Relaxed structures: W3MoSe7Te

One point defect at a time was put into W3MoSe7Te: Se vacancy (site 3 of 7); Mo-on-Se antisite (site 3 of 7); Se vacancy (site 5 of 7). The perfect cell has 24 atoms. Its lattice was held, and the atoms relaxed.

A neutral Se vacancy (site 3 of 7) in W3MoSe7Te (Cm), 24-atom cell, relaxed in rVV10:
23
Lattice="-1.1978 -3.384 5.7282 1.1978 -3.384 -5.7282 13.6791 1.692 -0.1237" pbc="T T T"
W 11.256 -1.692 -4.519
Se 2.341 -3.383 -3.485
Se 9.16 -1.692 -3.071
Te 5.834 -3.385 -2.758
W 10.678 -3.299 -1.799
W 10.678 -0.086 -1.799
Mo 3.565 -3.384 -1.214
Se 1.704 -5.071 -0.649
Se 1.704 -1.696 -0.649
Se 8.654 -3.416 -0.192
Se 8.655 0.031 -0.192
Se 5.021 -5.077 0.057
Se 5.021 -1.69 0.057
Se 11.916 -3.38 0.502
Se 11.916 -0.005 0.502
W 10.081 -1.692 1.111
W 2.965 -5.077 1.585
W 2.963 -1.691 1.584
Se 1.145 -3.384 2.239
Se 8.05 -1.693 2.712
Te 4.633 -3.383 2.971
Se 11.312 -1.692 3.361
Mo 2.362 -3.383 4.513

A neutral Mo-on-Se antisite (site 3 of 7) in W3MoSe7Te (Cm), 24-atom cell, spin-polarized, relaxed in rVV10:
24
Lattice="-1.1978 -3.384 5.7282 1.1978 -3.384 -5.7282 13.6791 1.692 -0.1237" pbc="T T T"
W 11.272 -1.692 -4.514
Se 2.315 -3.383 -3.493
Se 9.171 -1.692 -3.057
Te 5.818 -3.385 -2.777
Mo 12.763 -1.693 -2.287
W 10.69 -3.308 -1.779
W 10.691 -0.078 -1.779
Mo 3.551 -3.383 -1.23
Se 1.674 -5.059 -0.673
Se 1.673 -1.708 -0.674
Se 8.64 -3.387 -0.167
Se 8.641 0.002 -0.167
Se 4.995 -5.081 0.04
Se 4.995 -1.685 0.041
Se 11.934 -3.364 0.528
Se 11.934 -0.021 0.528
W 10.077 -1.693 1.121
W 2.937 -5.072 1.57
W 2.935 -1.695 1.569
Se 1.117 -3.384 2.219
Se 8.048 -1.693 2.69
Te 4.615 -3.382 2.957
Se 11.335 -1.692 3.358
Mo 2.329 -3.384 4.489

A neutral Se vacancy (site 5 of 7) in W3MoSe7Te (Cm), 24-atom cell, relaxed in rVV10:
23
Lattice="-1.1978 -3.384 5.7282 1.1978 -3.384 -5.7282 13.6791 1.692 -0.1237" pbc="T T T"
W 11.26 -1.602 -4.708
Se 2.371 -3.384 -3.452
Se 9.209 -1.689 -3.092
Te 5.866 -3.383 -2.709
Se 12.468 -1.722 -2.424
W 10.638 -0.001 -1.792
W 10.628 -3.385 -1.69
Mo 3.587 -3.383 -1.178
Se 1.734 -5.077 -0.61
Se 1.731 -1.69 -0.609
Se 8.604 -0.001 -0.223
Se 5.048 -5.075 0.093
Se 5.049 -1.692 0.093
Se 11.972 -3.385 0.479
Se 11.86 -0.001 0.492
W 10.061 -1.783 1.02
W 2.996 -5.078 1.624
W 2.996 -1.689 1.623
Se 1.176 -3.383 2.275
Se 8.011 -1.696 2.636
Te 4.665 -3.383 3.005
Se 11.27 -1.664 3.304
Mo 2.394 -3.384 4.549
